Computed properties of In3Al2N2As3 (Cm)

The starting structure is that of InAs (F-43m), with 2/5 of the As replaced by N and 2/5 of the In replaced by Al in one ordered arrangement.

How was it computed?
Our DFT code relaxed the cell in PBE, with our DFT code's soft PAW datasets, plane waves to 420 eV, Gaussian smearing of 0.02 eV. A copy was also relaxed with the machine-learned potential MACE-MPA-0.

Computing times, on virtual CPUs of a shared Intel Xeon (Granite Rapids) server
Method | k-points | One run
PBE (our DFT code) | 6×5×6 | 3.1 min on 1 CPU
LAK (VASP) | 6×5×6 | not given
HSE03 (our DFT code) | 4×3×4 | 5.2 min on 2 CPUs
MACE-MPA-0 | n/a | under 1 s on 1 CPU
One run is the wall time to compute the 10-atom cell from scratch, at fixed geometry with those k-points, plus any analysis of its bands, orbitals and charges, which differs between methods.

Where are the atoms?
data_In3Al2N2As3
_symmetry_space_group_name_H-M 'Cm'
_symmetry_Int_Tables_number 8
_cell_length_a 20.302
_cell_length_b 3.812
_cell_length_c 5.466
_cell_angle_alpha 90
_cell_angle_beta 105.26
_cell_angle_gamma 90
loop_
_atom_site_label
_atom_site_fract_x
_atom_site_fract_y
_atom_site_fract_z
N1 0.3821 0 0.3541
N2 0.2182 0 0.229
Al1 0.8908 0 0.2019
Al2 0.302 0 0.4839
As1 0.9943 0 0.0382
As2 0.8096 0 0.7738
As3 0.5982 0 0.6311
In1 0.4717 0 0.6964
In2 0.7106 0 0.0017
In3 0.1224 0 0.34

Al has 2 As at 2.46 to 2.49 and 2 N at 1.89 to 2.11 Å.

What does the calculation predict?
Property | Method and value
Formation energy (eV/atom) | PBE gives −0.218, MACE-MPA-0 gives −0.296
Volume per atom (Å³) | PBE gives 20.41, MACE-MPA-0 gives 20.15
Bulk modulus (GPa) | MACE-MPA-0 gives 78

It has no band gap in PBE.

What is known of its stability?
At 0 K, PBE finds no imaginary vibration at the zone centre.